Relaxed structures: TiNbRe2

Superlattices of TiNbRe2 and TaNbRe2 were built with (100) interfaces. Each has n planes of Ti and then n of Ta, and n was varied. Indices refer to the conventional cell of the ordered crystal (C2/m). On the hexagonal axes of the simpler crystal in which Ti and Re aren't told apart, (100) is of the type {10-10}. Each stands free: its atoms and lattice relaxed, so the two kinds of layer share one in-plane lattice. The two pure crystals are given unstrained, in the same structure.

TiNbRe2 (C2/m), relaxed in r2SCAN (VASP):
{"group": "C2/m", "cell": {"a": 5.487, "b": 8.775, "c": 2.77, "beta": 110.73}, "sites": [["Nb", "2b", 0, 0.5, 0], ["Re", "4f", 0.25, 0.25, 0.5], ["Ti", "2a", 0, 0, 0]]}

TiNbRe2 (C2/m), relaxed in PBEsol (VASP):
{"group": "C2/m", "cell": {"a": 5.444, "b": 8.746, "c": 2.742, "beta": 110.55}, "sites": [["Nb", "2b", 0, 0.5, 0], ["Re", "4f", 0.25, 0.25, 0.5], ["Ti", "2a", 0, 0, 0]]}

TiNbRe2 (C2/m), relaxed in LAK (VASP):
{"group": "C2/m", "cell": {"a": 5.546, "b": 8.854, "c": 2.805, "beta": 110.73}, "sites": [["Nb", "2b", 0, 0.5, 0], ["Re", "4f", 0.25, 0.25, 0.5], ["Ti", "2a", 0, 0, 0]]}

TiNbRe2 (C2/m), relaxed in PBE (SIESTA):
{"group": "C2/m", "cell": {"a": 5.514, "b": 8.845, "c": 2.776, "beta": 110.59}, "sites": [["Nb", "2b", 0, 0.5, 0], ["Re", "4f", 0.25, 0.25, 0.5], ["Ti", "2a", 0, 0, 0]]}

TaTiNb2Re4 (P2/m), 1 + 1 superlattice, relaxed in PBEsol (VASP):
{"group": "P2/m", "cell": {"a": 2.748, "b": 8.823, "c": 5.209, "beta": 99.37}, "sites": [["Nb", "1b", 0, 0.5, 0], ["Nb", "1g", 0.5, 0, 0.5], ["Re", "4o", 0.2479, 0.2527, 0.7468], ["Ta", "1a", 0, 0, 0], ["Ti", "1h", 0.5, 0.5, 0.5]]}

TaTiNb2Re4 (P2/m), 1 + 1 superlattice, relaxed in LAK (VASP):
{"group": "P2/m", "cell": {"a": 2.809, "b": 8.926, "c": 5.297, "beta": 99.27}, "sites": [["Nb", "1b", 0, 0.5, 0], ["Nb", "1g", 0.5, 0, 0.5], ["Re", "4o", 0.2451, 0.2522, 0.7461], ["Ta", "1a", 0, 0, 0], ["Ti", "1h", 0.5, 0.5, 0.5]]}

TaTiNb2Re4 (P2/m), 1 + 1 superlattice, relaxed in PBE (SIESTA):
{"group": "P2/m", "cell": {"a": 2.782, "b": 8.907, "c": 5.272, "beta": 99.33}, "sites": [["Nb", "1b", 0, 0.5, 0], ["Nb", "1g", 0.5, 0, 0.5], ["Re", "4o", 0.2475, 0.2523, 0.747], ["Ta", "1a", 0, 0, 0], ["Ti", "1h", 0.5, 0.5, 0.5]]}

TaTiNb2Re4 (P21/m), 2 + 2 superlattice, relaxed in PBEsol (VASP):
{"group": "P2_1/m", "cell": {"a": 2.745, "b": 8.829, "c": 10.334, "beta": 95.6}, "sites": [["Nb", "2e", 0.122, 0.75, 0.3727], ["Nb", "2e", 0.3711, 0.25, 0.1222], ["Re", "2a", 0, 0, 0], ["Re", "2d", 0.5, 0, 0.5], ["Re", "4f", 0.2538, 0.0016, 0.7525], ["Ta", "2e", 0.1211, 0.25, 0.3739], ["Ti", "2e", 0.3732, 0.75, 0.1245]]}

TaTiNb2Re4 (P21/m), 2 + 2 superlattice, relaxed in PBE (SIESTA):
{"group": "P2_1/m", "cell": {"a": 2.78, "b": 8.915, "c": 10.455, "beta": 95.68}, "sites": [["Nb", "2e", 0.1214, 0.75, 0.3729], ["Nb", "2e", 0.3707, 0.25, 0.1224], ["Re", "2a", 0, 0, 0], ["Re", "2d", 0.5, 0, 0.5], ["Re", "4f", 0.2531, 0.0013, 0.7523], ["Ta", "2e", 0.1215, 0.25, 0.374], ["Ti", "2e", 0.3733, 0.75, 0.1245]]}

TaNbRe2 (C2/m), relaxed in r2SCAN (VASP):
{"group": "C2/m", "cell": {"a": 5.552, "b": 8.93, "c": 2.773, "beta": 110.0}, "sites": [["Nb", "2b", 0, 0.5, 0], ["Re", "4f", 0.25, 0.25, 0.5], ["Ta", "2a", 0, 0, 0]]}

TaNbRe2 (C2/m), relaxed in LAK (VASP):
{"group": "C2/m", "cell": {"a": 5.622, "b": 9.007, "c": 2.803, "beta": 110.04}, "sites": [["Nb", "2b", 0, 0.5, 0], ["Re", "4f", 0.25, 0.25, 0.5], ["Ta", "2a", 0, 0, 0]]}

TaNbRe2 (C2/m), relaxed in PBE (SIESTA):
{"group": "C2/m", "cell": {"a": 5.578, "b": 8.975, "c": 2.787, "beta": 110.02}, "sites": [["Nb", "2b", 0, 0.5, 0], ["Re", "4f", 0.25, 0.25, 0.5], ["Ta", "2a", 0, 0, 0]]}
